Relaxed structures: Na3TeH

In Na3TeH, one Te atom in 8 was replaced by As, Sb or Bi. All runs used one cell of 40 atoms, in which the atoms and the lattice relaxed.

Na3TeH (Pm-3m), relaxed in r2SCAN:
{"group": "Pm-3m", "cell": {"a": 4.722}, "sites": [["H", "1b", 0.5, 0.5, 0.5], ["Na", "3c", 0, 0.5, 0.5], ["Te", "1a", 0, 0, 0]]}

Na3TeH (Pm-3m), relaxed in r2SCAN+rVV10:
{"group": "Pm-3m", "cell": {"a": 4.697}, "sites": [["H", "1b", 0.5, 0.5, 0.5], ["Na", "3c", 0, 0.5, 0.5], ["Te", "1a", 0, 0, 0]]}

As substituting for Te in Na3TeH (Pm-3m), 1 in 8, spin-polarized, relaxed in r2SCAN:
{"group": "Pm-3m", "cell": {"a": 9.41}, "sites": [["As", "1a", 0, 0, 0], ["H", "8g", 0.2498, 0.2498, 0.2498], ["Na", "12i", 0, 0.2473, 0.2473], ["Na", "12j", 0.2501, 0.2501, 0.5], ["Te", "1b", 0.5, 0.5, 0.5], ["Te", "3c", 0, 0.5, 0.5], ["Te", "3d", 0, 0, 0.5]]}

As substituting for Te in Na3TeH (Pm-3m), 1 in 8, spin-polarized, relaxed in PBEsol:
{"group": "Pm-3m", "cell": {"a": 9.378}, "sites": [["As", "1a", 0, 0, 0], ["H", "8g", 0.25, 0.25, 0.25], ["Na", "12i", 0, 0.2472, 0.2472], ["Na", "12j", 0.2502, 0.2502, 0.5], ["Te", "1b", 0.5, 0.5, 0.5], ["Te", "3c", 0, 0.5, 0.5], ["Te", "3d", 0, 0, 0.5]]}

As substituting for Te in Na3TeH (Pm-3m), 1 in 8, spin-polarized, relaxed in r2SCAN+rVV10:
{"group": "Pm-3m", "cell": {"a": 9.36}, "sites": [["As", "1a", 0, 0, 0], ["H", "8g", 0.2498, 0.2498, 0.2498], ["Na", "12i", 0, 0.2472, 0.2472], ["Na", "12j", 0.2501, 0.2501, 0.5], ["Te", "1b", 0.5, 0.5, 0.5], ["Te", "3c", 0, 0.5, 0.5], ["Te", "3d", 0, 0, 0.5]]}

Sb substituting for Te in Na3TeH (Pm-3m), 1 in 8, spin-polarized, relaxed in r2SCAN:
{"group": "Pm-3m", "cell": {"a": 9.458}, "sites": [["H", "8g", 0.2519, 0.2519, 0.2519], ["Na", "12i", 0, 0.251, 0.251], ["Na", "12j", 0.2511, 0.2511, 0.5], ["Sb", "1a", 0, 0, 0], ["Te", "1b", 0.5, 0.5, 0.5], ["Te", "3c", 0, 0.5, 0.5], ["Te", "3d", 0, 0, 0.5]]}

Sb substituting for Te in Na3TeH (Pm-3m), 1 in 8, spin-polarized, relaxed in PBEsol:
{"group": "Pm-3m", "cell": {"a": 9.425}, "sites": [["H", "8g", 0.2515, 0.2515, 0.2515], ["Na", "12i", 0, 0.2509, 0.2509], ["Na", "12j", 0.2509, 0.2509, 0.5], ["Sb", "1a", 0, 0, 0], ["Te", "1b", 0.5, 0.5, 0.5], ["Te", "3c", 0, 0.5, 0.5], ["Te", "3d", 0, 0, 0.5]]}

Sb substituting for Te in Na3TeH (Pm-3m), 1 in 8, spin-polarized, relaxed in r2SCAN+rVV10:
{"group": "Pm-3m", "cell": {"a": 9.407}, "sites": [["H", "8g", 0.2517, 0.2517, 0.2517], ["Na", "12i", 0, 0.251, 0.251], ["Na", "12j", 0.251, 0.251, 0.5], ["Sb", "1a", 0, 0, 0], ["Te", "1b", 0.5, 0.5, 0.5], ["Te", "3c", 0, 0.5, 0.5], ["Te", "3d", 0, 0, 0.5]]}

Bi substituting for Te in Na3TeH (Pm-3m), 1 in 8, spin-polarized, relaxed in r2SCAN:
{"group": "Pm-3m", "cell": {"a": 9.476}, "sites": [["Bi", "1a", 0, 0, 0], ["H", "8g", 0.2525, 0.2525, 0.2525], ["Na", "12i", 0, 0.2525, 0.2525], ["Na", "12j", 0.2514, 0.2514, 0.5], ["Te", "1b", 0.5, 0.5, 0.5], ["Te", "3c", 0, 0.5, 0.5], ["Te", "3d", 0, 0, 0.5]]}

Bi substituting for Te in Na3TeH (Pm-3m), 1 in 8, spin-polarized, relaxed in PBEsol:
{"group": "Pm-3m", "cell": {"a": 9.441}, "sites": [["Bi", "1a", 0, 0, 0], ["H", "8g", 0.2524, 0.2524, 0.2524], ["Na", "12i", 0, 0.2524, 0.2524], ["Na", "12j", 0.2514, 0.2514, 0.5], ["Te", "1b", 0.5, 0.5, 0.5], ["Te", "3c", 0, 0.5, 0.5], ["Te", "3d", 0, 0, 0.5]]}

Bi substituting for Te in Na3TeH (Pm-3m), 1 in 8, spin-polarized, relaxed in r2SCAN+rVV10:
{"group": "Pm-3m", "cell": {"a": 9.422}, "sites": [["Bi", "1a", 0, 0, 0], ["H", "8g", 0.2526, 0.2526, 0.2526], ["Na", "12i", 0, 0.2525, 0.2525], ["Na", "12j", 0.2515, 0.2515, 0.5], ["Te", "1b", 0.5, 0.5, 0.5], ["Te", "3c", 0, 0.5, 0.5], ["Te", "3d", 0, 0, 0.5]]}
